Relaxed structures: NiTe2

Biaxial strain was applied to NiTe2 in the (10-10) plane. Positive strain is tensile. The atoms and the rest of the lattice relaxed, so that the only stress is the imposed one.

NiTe2 (P-3m1), -1.5% biaxial strain in the (10-10) plane, relaxed in PBE+D3(BJ) (VASP):
{"group": "C2/m", "cell": {"a": 6.726, "b": 3.779, "c": 5.044, "beta": 90.69}, "sites": [["Ni", "2a", 0, 0, 0], ["Te", "4i", 0.1674, 0.5, 0.7414]]}

NiTe2 (P-3m1), -1.5% biaxial strain in the (10-10) plane, relaxed in LDA (SIESTA):
{"group": "C2/m", "cell": {"a": 6.685, "b": 3.758, "c": 5.108, "beta": 90.74}, "sites": [["Ni", "2a", 0, 0, 0], ["Te", "4i", 0.1669, 0.5, 0.7445]]}

NiTe2 (P-3m1), -0.75% biaxial strain in the (10-10) plane, relaxed in PBE+D3(BJ) (VASP):
{"group": "C2/m", "cell": {"a": 6.685, "b": 3.808, "c": 5.083, "beta": 90.35}, "sites": [["Ni", "2a", 0, 0, 0], ["Te", "4i", 0.1671, 0.5, 0.7424]]}

NiTe2 (P-3m1), -0.75% biaxial strain in the (10-10) plane, relaxed in LDA (SIESTA):
{"group": "C2/m", "cell": {"a": 6.645, "b": 3.787, "c": 5.147, "beta": 90.37}, "sites": [["Ni", "2a", 0, 0, 0], ["Te", "4i", 0.1668, 0.5, 0.7457]]}

NiTe2 (P-3m1), +0.75% biaxial strain in the (10-10) plane, relaxed in PBE+D3(BJ) (VASP):
{"group": "C2/m", "cell": {"a": 6.609, "b": 3.865, "c": 5.159, "beta": 90.36}, "sites": [["Ni", "2a", 0, 0, 0], ["Te", "4i", 0.1664, 0.5, 0.2553]]}

NiTe2 (P-3m1), +0.75% biaxial strain in the (10-10) plane, relaxed in LDA (SIESTA):
{"group": "C2/m", "cell": {"a": 6.571, "b": 3.844, "c": 5.224, "beta": 90.39}, "sites": [["Ni", "2a", 0, 0, 0], ["Te", "4i", 0.1666, 0.5, 0.2517]]}

NiTe2 (P-3m1), +1.5% biaxial strain in the (10-10) plane, relaxed in PBE+D3(BJ) (VASP):
{"group": "C2/m", "cell": {"a": 6.574, "b": 3.894, "c": 5.198, "beta": 90.75}, "sites": [["Ni", "2a", 0, 0, 0], ["Te", "4i", 0.1662, 0.5, 0.2539]]}

NiTe2 (P-3m1), +1.5% biaxial strain in the (10-10) plane, relaxed in LDA (GPAW):
{"group": "C2/m", "cell": {"a": 6.489, "b": 3.842, "c": 5.164, "beta": 90.68}, "sites": [["Ni", "2a", 0, 0, 0], ["Te", "4i", 0.1661, 0.5, 0.2491]]}

NiTe2 (P-3m1), +1.5% biaxial strain in the (10-10) plane, other dimensions held, relaxed in PBE+D3(BJ) (VASP):
{"group": "C2/m", "cell": {"a": 6.645, "b": 3.894, "c": 5.198, "beta": 90.0}, "sites": [["Ni", "2a", 0, 0, 0], ["Te", "4i", 0.1648, 0.5, 0.2527]]}

NiTe2 (P-3m1), +1.5% biaxial strain in the (10-10) plane, other dimensions held, relaxed in LDA (SIESTA):
{"group": "C2/m", "cell": {"a": 6.608, "b": 3.872, "c": 5.263, "beta": 90.0}, "sites": [["Ni", "2a", 0, 0, 0], ["Te", "4i", 0.165, 0.5, 0.249]]}
